Relaxed structures: FeRu

The Fe and Ru atoms of FeRu were arranged in different patterns on the sites that they share. All patterns used one cell of 8 atoms, and the atoms and the lattice relaxed.

FeRu (R-3m), spin-polarized, not the ground state, relaxed in PBEsol (GPAW):
{"group": "R-3m", "cell": {"a": 2.598, "c": 12.483}, "sites": [["Fe", "3a", 0, 0, 0], ["Ru", "3b", 0, 0, 0.5]]}

FeRu (R-3m), spin-polarized, not the ground state, relaxed in LDA (VASP) (doubtful):
{"group": "R-3m", "cell": {"a": 2.56, "c": 12.264}, "sites": [["Fe", "3a", 0, 0, 0], ["Ru", "3b", 0, 0, 0.5]]}

FeRu (Fd-3m), spin-polarized, not the ground state, relaxed in LDA (VASP) (doubtful):
{"group": "Fd-3m", "origin": 2, "cell": {"a": 7.189}, "sites": [["Fe", "16c", 0, 0, 0], ["Ru", "16d", 0, 0, 0.5]]}
